Relaxed structures: Ba2PdZn4Ge3

In Ba2PdZn4Ge3, one Zn atom in 12 (site 3 of 3) was replaced by Al, Cu or Ga. All runs used one cell of 30 atoms, in which the atoms and the lattice relaxed.

Ba2PdZn4Ge3 (C222), relaxed in r2SCAN:
{"group": "C222", "cell": {"a": 6.326, "b": 6.382, "c": 10.536}, "sites": [["Ba", "4k", 0.25, 0.25, 0.2489], ["Ge", "2b", 0, 0.5, 0], ["Ge", "4k", 0.25, 0.25, 0.6314], ["Pd", "2a", 0, 0, 0], ["Zn", "2c", 0, 0.5, 0.5], ["Zn", "2d", 0, 0, 0.5], ["Zn", "4k", 0.25, 0.25, 0.8794]]}

Al substituting for Zn (site 3 of 3) in Ba2PdZn4Ge3 (C222), 1 in 12, relaxed in r2SCAN:
30
Lattice="4.5206 4.5124 0 -4.529 9.0333 0 0 0 10.4572" pbc="T T T"
Ge -2.266 6.774 0
Ge 2.194 6.788 0.001
Ge -2.205 11.273 0.001
Zn 2.259 4.514 1.241
Zn -2.267 4.529 1.265
Zn -2.265 9.02 1.265
Ba -0.001 2.258 2.606
Ba -0.005 6.779 2.613
Ba -0.006 11.282 2.613
Ge -2.257 4.513 3.863
Ge 2.259 4.514 3.859
Ge -2.274 9.035 3.863
Zn -0.002 4.518 5.232
Zn -2.266 6.774 5.225
Zn 2.254 6.77 5.236
Zn -0.006 9.03 5.222
Zn -2.266 11.291 5.236
Zn -0.01 13.543 5.232
Ge -0.001 2.258 6.629
Ge -0.007 6.771 6.59
Ge -0.004 11.29 6.59
Ba 2.259 4.514 7.848
Ba -2.246 9.023 7.842
Ba 2.235 9.038 7.842
Zn -0.033 6.763 9.181
Zn 0.022 11.298 9.181
Al -0.001 2.258 9.281
Pd 0.012 0.037 10.425
Pd -0.014 4.478 10.425
Pd -0.006 9.03 10.456

Al substituting for Zn (site 3 of 3) in Ba2PdZn4Ge3 (C222), 1 in 12, relaxed in PBEsol:
30
Lattice="4.4725 4.4577 0 -4.4759 8.9189 0 0 0 10.3658" pbc="T T T"
Ge -2.239 6.689 0.002
Ge 2.131 6.698 0.004
Ge -2.135 11.137 0.004
Zn -2.234 4.467 1.265
Zn 2.236 4.458 1.258
Zn -2.243 8.911 1.265
Ba -0.001 2.229 2.564
Ba -0.007 6.696 2.597
Ba 0.003 11.14 2.597
Ge -2.23 4.453 3.826
Ge 2.236 4.458 3.825
Ge -2.247 8.924 3.826
Zn -0.002 0.008 5.186
Zn 2.23 2.232 5.189
Zn 0.001 4.451 5.186
Zn -2.239 6.689 5.178
Zn 2.242 6.684 5.189
Zn -0.002 8.918 5.175
Ge -0.005 6.686 6.523
Ge 0.001 11.149 6.523
Ge -0.001 2.229 6.579
Ba 2.236 4.458 7.787
Ba -2.223 8.917 7.777
Ba 2.219 8.918 7.777
Zn -0.048 6.692 9.062
Zn 0.044 11.143 9.062
Al -0.001 2.229 9.221
Pd 0.001 0.001 10.339
Pd -0.002 4.458 10.339
Pd -0.002 8.918 10.364

Cu substituting for Zn (site 3 of 3) in Ba2PdZn4Ge3 (C222), 1 in 12, relaxed in r2SCAN:
30
Lattice="4.4559 4.4643 0 -4.4964 8.9691 0 0 0 10.5755" pbc="T T T"
Pd 0.004 0.129 0.004
Pd -0.018 4.349 0.004
Ge -2.255 6.723 0.008
Pd -0.027 8.956 0.006
Zn 2.221 4.471 1.259
Zn 2.208 8.941 1.268
Zn -2.262 8.97 1.268
Ba -0.006 6.705 2.589
Ba -0.048 11.207 2.589
Ba -0.007 2.239 2.703
Ge 2.221 4.471 3.891
Ge -2.25 8.953 3.893
Ge 2.196 8.958 3.893
Zn -0.018 4.494 5.289
Zn -2.255 6.723 5.292
Zn 2.194 6.718 5.29
Zn -0.027 8.956 5.295
Zn -2.248 11.194 5.29
Zn -0.036 13.418 5.289
Ge -0.007 2.239 6.652
Ge -0.015 6.714 6.71
Ge -0.039 11.197 6.71
Ba 2.221 4.471 7.947
Ba -2.246 4.491 7.97
Ba -2.264 8.956 7.97
Cu -0.007 2.239 9.087
Zn 0.048 6.666 9.406
Zn -0.102 11.245 9.406
Ge 2.026 2.241 10.54
Ge 2.417 6.701 10.54

Cu substituting for Zn (site 3 of 3) in Ba2PdZn4Ge3 (C222), 1 in 12, relaxed in PBEsol:
30
Lattice="4.4034 4.4108 0 -4.4405 8.8588 0 0 0 10.4904" pbc="T T T"
Pd 0.01 0.165 0.007
Pd -0.022 4.258 0.007
Ge -2.226 6.641 0.005
Pd -0.025 8.846 0.001
Zn 2.196 4.417 1.266
Zn 2.179 8.836 1.281
Zn -2.229 8.857 1.281
Ba -0.001 6.62 2.553
Ba -0.049 11.072 2.553
Ba -0.006 2.212 2.71
Ge 2.196 4.417 3.853
Ge -2.215 8.838 3.857
Ge 2.166 8.855 3.857
Zn -0.022 4.46 5.242
Zn 2.149 6.64 5.244
Zn -2.198 11.053 5.244
Zn -0.028 13.233 5.242
Zn -2.226 6.641 5.257
Zn -0.025 8.846 5.26
Ge -0.006 2.212 6.562
Ge -0.017 6.635 6.678
Ge -0.033 11.058 6.678
Ba -2.22 4.437 7.914
Ba 2.196 4.417 7.882
Ba -2.233 8.845 7.914
Cu -0.006 2.212 8.944
Zn 0.067 6.566 9.335
Zn -0.116 11.127 9.335
Ge 1.958 2.21 10.453
Ge 2.433 6.624 10.453

Ga substituting for Zn (site 3 of 3) in Ba2PdZn4Ge3 (C222), 1 in 12, relaxed in r2SCAN:
30
Lattice="4.5129 4.5092 0 -4.5236 9.0292 0 0 0 10.4736" pbc="T T T"
Ge -2.264 6.771 -0.001
Ge 2.167 6.762 0.009
Pd -0.007 9.026 0.004
Ge -2.181 11.29 0.009
Zn -2.249 4.52 1.252
Zn 2.255 4.511 1.278
Zn -2.278 9.022 1.252
Ba -0.002 2.256 2.588
Ba -0.012 6.78 2.621
Ba -0.002 11.271 2.621
Ge -2.253 4.509 3.864
Ge 2.255 4.511 3.875
Ge -2.274 9.033 3.864
Zn -0.005 4.519 5.24
Zn -2.264 6.771 5.236
Zn 2.247 6.769 5.242
Zn -0.007 9.026 5.231
Zn -2.261 11.282 5.242
Zn -0.009 13.532 5.24
Ge -0.002 2.256 6.627
Ge -0.012 6.773 6.598
Ge -0.003 11.279 6.598
Ba 2.255 4.511 7.861
Ba -2.261 9.031 7.864
Ba 2.247 9.02 7.864
Zn -0.04 6.781 9.178
Zn 0.025 11.27 9.178
Ga -0.002 2.256 9.302
Pd 0.015 4.531 10.446
Pd 4.495 4.492 10.446

Ga substituting for Zn (site 3 of 3) in Ba2PdZn4Ge3 (C222), 1 in 12, relaxed in PBEsol:
30
Lattice="4.466 4.4559 0 -4.4702 8.916 0 0 0 10.3803" pbc="T T T"
Ge -2.236 6.687 0.002
Ge 2.108 6.676 0.009
Pd -0.003 8.915 0.004
Ge -2.114 11.153 0.009
Zn -2.219 4.459 1.256
Zn 2.232 4.457 1.288
Zn -2.252 8.915 1.256
Ba -0.001 2.229 2.546
Ba -0.013 6.698 2.605
Ba 0.007 11.132 2.605
Ge -2.226 4.45 3.827
Ge 2.232 4.457 3.84
Ge -2.246 8.923 3.827
Zn 0 0.007 5.194
Zn 2.227 2.229 5.195
Zn -0.002 4.45 5.194
Zn -2.236 6.687 5.187
Zn 2.238 6.685 5.195
Zn -0.003 8.915 5.182
Ge -0.007 6.688 6.529
Ge 0.002 11.141 6.529
Ge -0.001 2.229 6.583
Ba 2.232 4.457 7.798
Ba -2.237 8.925 7.796
Ba 2.231 8.904 7.796
Zn -0.053 6.71 9.058
Zn 0.048 11.119 9.058
Ga -0.001 2.229 9.242
Pd 0.022 4.504 10.358
Pd -0.028 13.325 10.358
